Relaxed structures: SrZnO2

Hydrostatic pressure was applied to SrZnO2. The atoms and the lattice relaxed at each pressure.

SrZnO2 (Pnma), relaxed in LDA (SIESTA):
{"group": "Pnma", "cell": {"a": 5.619, "b": 3.327, "c": 10.778}, "sites": [["O", "4c", 0.1286, 0.25, 0.253], ["O", "4c", 0.216, 0.25, 0.5236], ["Sr", "4c", 0.1145, 0.25, 0.8586], ["Zn", "4c", 0.1005, 0.75, 0.6082]]}

SrZnO2 (Pnma), at 4 GPa, relaxed in HSE06 (our DFT code):
{"group": "Pnma", "cell": {"a": 5.757, "b": 3.302, "c": 11.186}, "sites": [["O", "4c", 0.0621, 0.25, 0.2583], ["O", "4c", 0.2428, 0.75, 0.0384], ["Sr", "4c", 0.179, 0.25, 0.8672], ["Zn", "4c", 0.1914, 0.75, 0.628]]}

SrZnO2 (Pnma), at 4 GPa, relaxed in PBEsol (our DFT code):
{"group": "Pnma", "cell": {"a": 5.7, "b": 3.287, "c": 11.096}, "sites": [["O", "4c", 0.0678, 0.25, 0.2579], ["O", "4c", 0.2459, 0.75, 0.0365], ["Sr", "4c", 0.1741, 0.25, 0.8662], ["Zn", "4c", 0.1833, 0.75, 0.6257]]}

SrZnO2 (Pnma), at 4 GPa, relaxed in r2SCAN (our DFT code):
{"group": "Pnma", "cell": {"a": 5.731, "b": 3.306, "c": 11.191}, "sites": [["O", "4c", 0.0585, 0.25, 0.2575], ["O", "4c", 0.244, 0.75, 0.039], ["Sr", "4c", 0.184, 0.25, 0.8678], ["Zn", "4c", 0.1943, 0.75, 0.6285]]}

SrZnO2 (Pnma), at 4 GPa, relaxed in r2SCAN+D3(BJ) (our DFT code):
{"group": "Pnma", "cell": {"a": 5.7, "b": 3.295, "c": 11.132}, "sites": [["O", "4c", 0.0639, 0.25, 0.2572], ["O", "4c", 0.2468, 0.75, 0.038], ["Sr", "4c", 0.179, 0.25, 0.8672], ["Zn", "4c", 0.1877, 0.75, 0.6272]]}

SrZnO2 (Pnma), at 4 GPa, relaxed in LDA (SIESTA):
{"group": "Pnma", "cell": {"a": 5.562, "b": 3.302, "c": 10.665}, "sites": [["O", "4c", 0.1317, 0.25, 0.2517], ["O", "4c", 0.2157, 0.25, 0.5226], ["Sr", "4c", 0.1136, 0.25, 0.8593], ["Zn", "4c", 0.0993, 0.75, 0.6085]]}

SrZnO2 (Pnma), at 8 GPa, relaxed in HSE06 (our DFT code):
{"group": "Pnma", "cell": {"a": 5.673, "b": 3.277, "c": 11.016}, "sites": [["O", "4c", 0.0783, 0.25, 0.2571], ["O", "4c", 0.2474, 0.25, 0.5349], ["Sr", "4c", 0.1639, 0.25, 0.8653], ["Zn", "4c", 0.1704, 0.75, 0.6236]]}

SrZnO2 (Pnma), at 8 GPa, relaxed in PBEsol (our DFT code):
{"group": "Pnma", "cell": {"a": 5.591, "b": 3.283, "c": 10.76}, "sites": [["O", "4c", 0.1133, 0.25, 0.2543], ["O", "4c", 0.2254, 0.25, 0.5269], ["Sr", "4c", 0.1299, 0.25, 0.8609], ["Zn", "4c", 0.121, 0.75, 0.6128]]}

SrZnO2 (Pnma), at 8 GPa, relaxed in r2SCAN (our DFT code):
{"group": "Pnma", "cell": {"a": 5.654, "b": 3.281, "c": 11.022}, "sites": [["O", "4c", 0.0758, 0.25, 0.2566], ["O", "4c", 0.2464, 0.25, 0.5357], ["Sr", "4c", 0.1677, 0.25, 0.8659], ["Zn", "4c", 0.1724, 0.75, 0.6242]]}

SrZnO2 (Pnma), at 8 GPa, relaxed in r2SCAN+D3(BJ) (our DFT code):
{"group": "Pnma", "cell": {"a": 5.603, "b": 3.292, "c": 10.766}, "sites": [["O", "4c", 0.1128, 0.25, 0.2539], ["O", "4c", 0.2239, 0.25, 0.5281], ["Sr", "4c", 0.1311, 0.25, 0.8616], ["Zn", "4c", 0.1223, 0.75, 0.6138]]}

SrZnO2 (Pnma), at 8 GPa, relaxed in LDA (SIESTA):
{"group": "Pnma", "cell": {"a": 5.51, "b": 3.28, "c": 10.568}, "sites": [["O", "4c", 0.1348, 0.25, 0.2506], ["O", "4c", 0.2153, 0.25, 0.5217], ["Sr", "4c", 0.1126, 0.25, 0.8599], ["Zn", "4c", 0.0977, 0.75, 0.6086]]}

SrZnO2 (Pnma), at 12 GPa, relaxed in HSE06 (our DFT code):
{"group": "Pnma", "cell": {"a": 5.575, "b": 3.279, "c": 10.697}, "sites": [["O", "4c", 0.1196, 0.25, 0.2532], ["O", "4c", 0.2217, 0.25, 0.5259], ["Sr", "4c", 0.1241, 0.25, 0.8608], ["Zn", "4c", 0.1141, 0.75, 0.6119]]}

SrZnO2 (Pnma), at 12 GPa, relaxed in PBEsol (our DFT code):
{"group": "Pnma", "cell": {"a": 5.531, "b": 3.266, "c": 10.642}, "sites": [["O", "4c", 0.1207, 0.25, 0.2529], ["O", "4c", 0.2218, 0.25, 0.5249], ["Sr", "4c", 0.1241, 0.25, 0.8608], ["Zn", "4c", 0.1127, 0.75, 0.6113]]}

SrZnO2 (Pnma), at 12 GPa, relaxed in r2SCAN (our DFT code):
{"group": "Pnma", "cell": {"a": 5.567, "b": 3.285, "c": 10.679}, "sites": [["O", "4c", 0.1198, 0.25, 0.2528], ["O", "4c", 0.2201, 0.25, 0.5262], ["Sr", "4c", 0.1252, 0.25, 0.8613], ["Zn", "4c", 0.1139, 0.75, 0.6122]]}

SrZnO2 (Pnma), at 12 GPa, relaxed in r2SCAN+D3(BJ) (our DFT code):
{"group": "Pnma", "cell": {"a": 5.545, "b": 3.277, "c": 10.634}, "sites": [["O", "4c", 0.1222, 0.25, 0.2523], ["O", "4c", 0.2192, 0.25, 0.5257], ["Sr", "4c", 0.1235, 0.25, 0.8614], ["Zn", "4c", 0.1115, 0.75, 0.6119]]}

SrZnO2 (Pnma), at 12 GPa, relaxed in LDA (SIESTA):
{"group": "Pnma", "cell": {"a": 5.468, "b": 3.257, "c": 10.493}, "sites": [["O", "4c", 0.1356, 0.25, 0.2502], ["O", "4c", 0.2155, 0.25, 0.5213], ["Sr", "4c", 0.1127, 0.25, 0.8604], ["Zn", "4c", 0.0977, 0.75, 0.6088]]}
